Computed properties of Hg4S3Te (Pmn21)

This crystal was derived from Hg4S3Se (Pmn21) by replacing Se by Te.

How was it computed?
Structure relaxed by r2SCAN in our DFT code. Relaxed separately: the hybrid HSE06 (our DFT code) and PBEsol (our DFT code).

Computing times, on virtual CPUs of a shared AMD EPYC server
Method | k-points | One run
r2SCAN (our DFT code) | 3×4×4 | 84 s on 2 CPUs
PBEsol (our DFT code) | 3×4×4 | 97 s on 1 CPU
r2SCAN+D4 (our DFT code) | 3×4×4 | 86 s on 2 CPUs
HSE06 (our DFT code) | 2×3×3 | 95 s on 2 CPUs
HISS+SOC (our DFT code) | 2×3×3 | 3.7 min on 12 CPUs
One run is the wall time to compute the 16-atom cell from scratch, at fixed geometry with those k-points, plus any analysis of its bands, orbitals and charges, which differs between methods. Semilocal runs correct the energies, forces and stresses of HSE06 (our DFT code) and HISS+SOC (our DFT code) for a coarse k-mesh, and a single run's time leaves them out.

Spin-orbit coupling is left out of the properties listed below, though the crystal holds Hg and Te. The formation energy's elemental references include the S8 molecule. The HSE06 k-mesh is coarse, which can put its gap about 0.1 eV off.

Where are the atoms?
The crystal is orthorhombic (Pmn21). Its primitive cell in fractional coordinates:
a, b, c = 8.591, 7.449, 7.049 Å; α, β, γ = 90°, 90°, 90°
S 0 0.1789 0.8855
S 0.5 0.8211 0.3855
S 0.2467 0.6652 0.8898
S 0.2533 0.3348 0.3898
S 0.7533 0.6652 0.8898
S 0.7467 0.3348 0.3898
Te 0 0.8363 0.3859
Te 0.5 0.1637 0.8859
Hg 0 0.8478 0.9844
Hg 0.5 0.1522 0.4844
Hg 0 0.1928 0.5184
Hg 0.5 0.8072 0.0184
Hg 0.2366 0.3441 0.0261
Hg 0.2634 0.6559 0.5261
Hg 0.7634 0.3441 0.0261
Hg 0.7366 0.6559 0.5261

What does the calculation predict?
Method | Band gap (eV) | Formation energy (eV/atom) | Volume per atom (Å³) | Bulk modulus (GPa)
r2SCAN | 0.00 | −0.205 | 28.19 | n/a
HSE06 | 0.28 | −0.239 | 28.06 | n/a
PBEsol | 0.00 | −0.172 | 27.42 | 54

It has no band gap in r2SCAN. The hybrid HISS+SOC in our DFT code disagrees on the band gap, giving 0.62 eV. Local-orbital optB88-vdW in the program SIESTA disagrees on the formation energy, giving −0.404 eV/atom.

What is known of its stability?
At 0 K, r2SCAN finds no imaginary vibration at the zone centre.